Computed properties of CuNiSn (I4/mmm)

CuNiSn was built from CuAuSn (I4/mmm) by replacing Au by Ni.

The geometry is from PBE (VASP, 500 eV cutoff) under symmetry constraints. Values from the machine-learned potential PET-OMat-S follow a separate relaxation.

Computing times, on virtual CPUs of a shared server
Method | k-points | One run
PBE (VASP) | 9×9×9 | 1.9 min on 1 CPU
r2SCAN (VASP) | 9×9×9 | 3.2 min on 2 CPUs
PET-OMat-S | n/a | under 1 s on 1 CPU
One run is the wall time to compute the 6-atom cell from scratch, at fixed geometry with those k-points, plus any analysis of its bands, orbitals and charges, which differs between methods.

The properties listed below are for a state with no moment on Ni. The plasma energy is the unscreened one, from the bands' slopes on the Fermi surface, which was sampled on a fine grid of its own, and not on the k-mesh. It is not the plasmon's energy, which is shifted by transitions between bands. Among metals that have been measured, Drude fits to optical data mostly come within 10% of such values for simple and noble metals. They are up to about 40% lower for transition metals and their compounds, and lower still for strongly correlated ones. The mean over directions is a root mean square. The product ρλ of resistivity and mean free path follows from the Fermi surface alone, which was sampled on a fine grid of its own, and not on the k-mesh. It assumes one mean free path λ for all electrons, and gives neither ρ nor λ by itself. The smaller it is, the less resistivity a thin film's or wire's surfaces add. As a guide to real films it is rough: among metals that have been measured, fits to resistivity against thickness match it for some, and are larger for most, at times tenfold. The mean over directions is a harmonic one, and can be far from the value in any one direction: here the values in the basal plane and along c differ by a factor of up to 1.9.

Property | PBE | PET-OMat-S
Formation energy (eV/atom) | −0.107 | −0.110
Volume per atom (Å³) | 15.17 | 15.03
Drude plasma energy (mean over directions), in eV | 5.87 | n/a
Resistivity times mean free path, ρλ (mean over directions), in 10⁻¹⁶ Ω m² | 10.2 | n/a

It has no band gap in PBE.

At 0 K, PBE finds no imaginary vibration at the zone centre.

The crystal is tetragonal (I4/mmm). Its primitive cell in extended XYZ format, in Å:
6
Lattice="0 -3.7205 0 -3.7205 0 0 1.8602 -1.8602 -6.5737" pbc="T T T"
Cu -1.86 0 0
Cu 0 -1.86 0
Sn 0 -3.72 -4.348
Sn -1.86 -1.86 -2.225
Ni 0 -3.72 -1.7
Ni -1.86 -1.86 -4.874